K2Li4LaAcAs4 (C2/m)

This crystal was modelled from KLi2AcAs2 (P-3m1) by replacing 50% of the Ac by La in an ordered pattern.

Method
Our DFT code relaxed the cell in HSE06, with our DFT code's soft PAW datasets, plane waves to 590 eV, Gaussian smearing of 0.02 eV. That geometry also served for r2SCAN+SOC (our DFT code) and the hybrid HSEsol+SOC (our DFT code). A copy was also relaxed with r2SCAN (our DFT code).

Computing times, on virtual CPUs of a shared AMD EPYC server
Method | k-points | One run
HSE06 (our DFT code) | 6×6×6 | 95 s on 16 CPUs
r2SCAN (our DFT code) | 6×6×6 | 1.7 min on 2 CPUs
SCAN+rVV10 (VASP) | 6×6×6 | not given
r2SCAN+SOC (our DFT code) | 6×6×6 | 1.8 min on 6 CPUs
HSEsol+SOC (our DFT code) | 3×3×3 | 11 min on 8 CPUs
One run is the wall time to compute the 12-atom cell from scratch, at fixed geometry with those k-points, plus any analysis of its bands, orbitals and charges, which differs between methods.

HSEsol is HSE06's screened hybrid on PBEsol in place of PBE.

Structure
The crystal is monoclinic (C2/m). Its primitive cell in POSCAR format:
K2Li4LaAcAs4
1.0
-4.481 0 0
0 7.767 -0.0017
2.2405 -3.8817 -8.737
Li K As La Ac
4 2 4 1 1
Direct
0.876 0.2071 0.752
0.3752 0.71 0.7504
0.1248 0.79 0.2496
0.624 0.2929 0.248
0.9996 0.997 0.9992
0.5004 0.503 0.0008
0.6429 0.9725 0.2857
0.145 0.4822 0.2901
0.355 0.0178 0.7099
0.8571 0.5275 0.7143
0.75 0.75 0.5
0.25 0.25 0.5

Stability
At 0 K, PBEsol in our DFT code finds no imaginary vibration at the zone centre. Its HSE06 energy of mixing from KLi2AcAs2 and KLi2LaAs2 in the P-3m1 structure is +3 meV/atom.

Properties
Property | Method and value
Band gap (eV) | HSE06 gives 1.50, r2SCAN gives 1.32, r2SCAN+SOC gives 1.23, HSEsol+SOC gives 1.35
Formation energy (eV/atom) | HSE06 gives −1.046, r2SCAN gives −1.090
Volume per atom (Å³) | HSE06 gives 25.34, r2SCAN gives 25.38
Harmonic-mean hole mass (m_e) | r2SCAN gives 0.40, r2SCAN+SOC gives 0.38

In HSE06 the gap is direct in this ordered cell.